Relaxed structures: MgCdS2

The crystal structure of MgCdS2 was changed from P-4m2 to P3m1 or R3m. The composition was held, and the atoms and the lattice relaxed within each structure's symmetry.

MgCdS2 (P-4m2), relaxed in AM05 (SIESTA):
{"group": "P-4m2", "cell": {"a": 4.11, "c": 5.75}, "sites": [["Cd", "1c", 0.5, 0.5, 0.5], ["Mg", "1a", 0, 0, 0], ["S", "2g", 0, 0.5, 0.2398]]}

MgCdS2 (P3m1), relaxed in AM05 (SIESTA):
{"group": "P3m1", "cell": {"a": 4.12, "c": 6.619}, "sites": [["Cd", "1b", "1/3", "2/3", 0.4949], ["Mg", "1a", 0, 0, 0.0015], ["S", "1a", 0, 0, 0.6265], ["S", "1b", "1/3", "2/3", 0.1105]]}

MgCdS2 (R3m), relaxed in LDA (VASP):
{"group": "R3m", "cell": {"a": 4.028, "c": 19.619}, "sites": [["Cd", "3a", 0, 0, 0.498], ["Mg", "3a", 0, 0, 0.0001], ["S", "3a", 0, 0, 0.3706], ["S", "3a", 0, 0, 0.8767]]}

MgCdS2 (R3m), relaxed in LAK (VASP):
{"group": "R3m", "cell": {"a": 4.113, "c": 20.16}, "sites": [["Cd", "3a", 0, 0, 0.4978], ["Mg", "3a", 0, 0, 0.9996], ["S", "3a", 0, 0, 0.3695], ["S", "3a", 0, 0, 0.8784]]}

MgCdS2 (R3m), relaxed in AM05 (SIESTA):
{"group": "R3m", "cell": {"a": 4.104, "c": 19.997}, "sites": [["Cd", "3a", 0, 0, 0.5019], ["Mg", "3a", 0, 0, 0], ["S", "3a", 0, 0, 0.1237], ["S", "3a", 0, 0, 0.629]]}
